Relaxed structures: GeSb2Se4

Sheets with different numbers of (0001) layers were taken from layered GeSb2Se4, stacked as in the bulk. Each sheet stands free in vacuum, and its atoms and in-plane lattice relaxed.

GeSb2Se4 (R3m), relaxed in rev-vdW-DF2 (Quantum ESPRESSO):
{"group": "R3m", "cell": {"a": 4.014, "c": 39.144}, "sites": [["Ge", "3a", 0, 0, 0.4318], ["Sb", "3a", 0, 0, 0.0022], ["Sb", "3a", 0, 0, 0.5718], ["Se", "3a", 0, 0, 0.131], ["Se", "3a", 0, 0, 0.2881], ["Se", "3a", 0, 0, 0.7098], ["Se", "3a", 0, 0, 0.8653]]}

GeSb2Se4 (R3m), relaxed in LDA (VASP):
{"group": "R3m", "cell": {"a": 3.958, "c": 37.607}, "sites": [["Ge", "3a", 0, 0, 0.5684], ["Sb", "3a", 0, 0, 0.4297], ["Sb", "3a", 0, 0, 0.9969], ["Se", "3a", 0, 0, 0.1379], ["Se", "3a", 0, 0, 0.2873], ["Se", "3a", 0, 0, 0.712], ["Se", "3a", 0, 0, 0.8677]]}

A sheet of GeSb2Se4 (R3m), 1 layer, relaxed in LDA (SIESTA):
7
Lattice="3.9693 0 0 -1.9846 3.4375 0 0 0 23.4133" pbc="T T F"
Se 0 0 6.52
Ge 0 2.292 7.807
Se 1.985 1.146 9.905
Sb 0 0 11.528
Se 0 2.292 13.422
Sb 1.985 1.146 15.328
Se 0 0 16.913

A sheet of GeSb2Se4 (R3m), 2 layers, relaxed in rev-vdW-DF2 (Quantum ESPRESSO):
14
Lattice="3.9987 0 0 -1.9993 3.463 0 0 0 36.3916" pbc="T T F"
Se 0 0 6.365
Ge 0 2.309 7.625
Se 1.999 1.154 9.844
Sb 0 0 11.439
Se 0 2.309 13.335
Sb 1.999 1.154 15.251
Se 0 0 16.825
Se 0 2.309 19.57
Ge 1.999 1.154 20.841
Se 0 0 23.026
Sb 0 2.309 24.626
Se 1.999 1.154 26.515
Sb 0 0 28.437
Se 0 2.309 29.995

A sheet of GeSb2Se4 (R3m), 2 layers, relaxed in LDA (VASP):
14
Lattice="3.9394 0 0 -1.9697 3.4116 0 0 0 36.3916" pbc="T T F"
Se 0 0 6.816
Ge 0 2.274 8.069
Se 1.97 1.137 10.071
Sb 0 0 11.675
Se 0 2.274 13.544
Sb 1.97 1.137 15.428
Se 0 0 17.008
Se 0 2.274 19.444
Ge 1.97 1.137 20.726
Se 0 0 22.708
Sb 0 2.274 24.324
Se 1.97 1.137 26.183
Sb 0 0 28.074
Se 0 2.274 29.624

A sheet of GeSb2Se4 (R3m), 2 layers, relaxed in r2SCAN+rVV10 (VASP):
14
Lattice="3.9769 0 0 -1.9884 3.4441 0 0 0 36.3916" pbc="T T F"
Se 0 0 6.3
Ge 0 2.296 7.562
Se 1.988 1.148 9.807
Sb 0 0 11.397
Se 0 2.296 13.289
Sb 1.988 1.148 15.195
Se 0 0 16.763
Se 0 2.296 19.617
Ge 1.988 1.148 20.885
Se 0 0 23.092
Sb 0 2.296 24.686
Se 1.988 1.148 26.574
Sb 0 0 28.484
Se 0 2.296 30.042
